Relaxed structures: Ru2GaBi

Films of Ru2GaBi with (001) faces were cut to different thicknesses. Each has the bulk's composition, and bare surfaces. The in-plane lattice was held at the bulk's, and all atoms relaxed.

The (001) surface of Ru2GaBi (P21), 5.1 Å film, relaxed in PBEsol (GPAW):
8
Lattice="5.1175 0 0 0 5.0659 0 0 0 16.6219" pbc="T T F"
Bi 3.379 0.902 6.304
Ga 1.746 3.426 6.772
Ru 0.504 0.27 7.923
Ru 4.606 2.814 7.851
Ru 3.063 4.566 8.698
Ru 2.047 2.022 8.771
Ga 4.304 1.41 9.85
Bi 0.82 3.934 10.318

The (001) surface of Ru2GaBi (P21), 10.1 Å film, relaxed in PBEsol (GPAW):
16
Lattice="5.1175 0 0 0 5.0659 0 0 0 21.6902" pbc="T T F"
Bi 3.343 0.508 6.292
Ru 4.501 3.058 7.005
Ga 1.839 2.849 7.492
Ru 0.637 0.594 7.635
Ru 3.298 4.431 8.876
Ga 4.2 1.905 9.182
Bi 0.814 4.38 9.943
Ru 1.837 1.818 10.116
Ru 4.395 2.903 11.574
Bi 3.372 0.341 11.747
Ga 1.642 2.816 12.509
Ru 0.74 0.29 12.814
Ru 3.196 4.127 14.055
Ga 4.398 1.872 14.198
Ru 1.943 1.663 14.686
Bi 0.784 4.213 15.398

The (001) surface of Ru2GaBi (P21), 15.2 Å film, relaxed in PBEsol (GPAW):
24
Lattice="5.1175 0 0 0 5.0659 0 0 0 26.7585" pbc="T T F"
Bi 3.318 0.475 6.278
Ru 4.543 3.056 7.02
Ga 1.89 2.83 7.503
Ru 0.596 0.619 7.629
Ru 3.287 4.463 8.882
Ga 4.173 1.936 9.201
Bi 0.805 4.382 9.92
Ru 1.8 1.826 10.152
Ru 4.475 2.893 11.615
Bi 3.366 0.311 11.685
Ga 1.737 2.74 12.6
Ru 0.716 0.42 12.713
Ru 3.274 4.186 14.046
Ga 4.296 1.865 14.159
Ru 1.916 1.713 15.144
Bi 0.807 4.295 15.074
Ru 4.359 2.78 16.606
Bi 3.363 0.224 16.839
Ga 1.615 2.67 17.558
Ru 0.728 0.143 17.876
Ru 3.154 3.987 19.129
Ga 4.448 1.775 19.256
Ru 1.984 1.55 19.738
Bi 0.759 4.131 20.48
